Relaxed structures: GaAl3N3P

One point defect at a time was put into GaAl3N3P: N vacancy (next to 1 Al and 3 Ga); P-on-Al antisite (next to 1 N); Al-on-Ga antisite. The perfect cell has 32 atoms. Its lattice was held, and the atoms relaxed.

GaAl3N3P (P3m1), relaxed in PBE (VASP):
{"group": "P3m1", "cell": {"a": 3.311, "c": 11.001}, "sites": [["Al", "1b", "1/3", "2/3", 0.5356], ["Al", "1c", "2/3", "1/3", 0.2141], ["Al", "1c", "2/3", "1/3", 0.7568], ["Ga", "1b", "1/3", "2/3", 0.9856], ["N", "1b", "1/3", "2/3", 0.8044], ["N", "1c", "2/3", "1/3", 0.0411], ["N", "1c", "2/3", "1/3", 0.5832], ["P", "1b", "1/3", "2/3", 0.3193]]}

A neutral N vacancy (next to 1 Al and 3 Ga) in GaAl3N3P (P3m1), 32-atom cell, relaxed in PBE (VASP):
{"group": "P3m1", "cell": {"a": 6.621, "c": 11.001}, "sites": [["Al", "1a", 0, 0, 0.2413], ["Al", "1a", 0, 0, 0.827], ["Al", "1b", "1/3", "2/3", 0.4606], ["Al", "3d", 0.3326, 0.1663, 0.4644], ["Al", "3d", 0.5004, 0.0008, 0.7864], ["Al", "3d", 0.5005, 0.001, 0.2398], ["Ga", "1b", "1/3", "2/3", 0.0133], ["Ga", "3d", 0.3238, 0.1619, 0.0072], ["N", "1a", 0, 0, 0.416], ["N", "1b", "1/3", "2/3", 0.1952], ["N", "3d", 0.0021, 0.5011, 0.9581], ["N", "3d", 0.3318, 0.1659, 0.1927], ["N", "3d", 0.5006, 0.0012, 0.4157], ["P", "1b", "1/3", "2/3", 0.6772], ["P", "3d", 0.315, 0.1575, 0.6858]]}

A neutral P-on-Al antisite (next to 1 N) in GaAl3N3P (P3m1), 32-atom cell, relaxed in PBE (VASP) (doubtful: a reported test of magnetic order or of stability may not show what is said of it):
{"group": "P3m1", "cell": {"a": 6.621, "c": 11.001}, "sites": [["Al", "1b", "1/3", "2/3", 0.2206], ["Al", "1c", "2/3", "1/3", 0.4673], ["Al", "3d", 0.1681, 0.3361, 0.4496], ["Al", "3d", 0.329, 0.1645, 0.7869], ["Al", "3d", 0.3332, 0.1666, 0.245], ["Ga", "1c", "2/3", "1/3", 0.0141], ["Ga", "3d", 0.1656, 0.3312, 0.0218], ["N", "1b", "1/3", "2/3", 0.0324], ["N", "1b", "1/3", "2/3", 0.408], ["N", "1c", "2/3", "1/3", 0.1934], ["N", "3d", 0.159, 0.318, 0.2044], ["N", "3d", 0.3302, 0.1651, 0.959], ["N", "3d", 0.3392, 0.1696, 0.4175], ["P", "1b", "1/3", "2/3", 0.7528], ["P", "1c", "2/3", "1/3", 0.6877], ["P", "3d", 0.1653, 0.3307, 0.6703]]}

A neutral Al-on-Ga antisite in GaAl3N3P (P3m1), 32-atom cell, relaxed in PBE (VASP):
{"group": "P3m1", "cell": {"a": 6.621, "c": 11.001}, "sites": [["Al", "1a", 0, 0, 0.0152], ["Al", "1a", 0, 0, 0.464], ["Al", "1c", "2/3", "1/3", 0.2433], ["Al", "1c", "2/3", "1/3", 0.7853], ["Al", "3d", 0.0004, 0.5002, 0.4645], ["Al", "3d", 0.1655, 0.331, 0.7873], ["Al", "3d", 0.1663, 0.3326, 0.242], ["Ga", "3d", 0.5003, 0.0006, 0.0141], ["N", "1a", 0, 0, 0.1903], ["N", "1c", "2/3", "1/3", 0.4172], ["N", "1c", "2/3", "1/3", 0.9584], ["N", "3d", 0.1621, 0.3241, 0.961], ["N", "3d", 0.1664, 0.3328, 0.416], ["N", "3d", 0.5001, 0.0001, 0.1953], ["P", "1a", 0, 0, 0.6799], ["P", "3d", 0.0017, 0.5009, 0.6818]]}
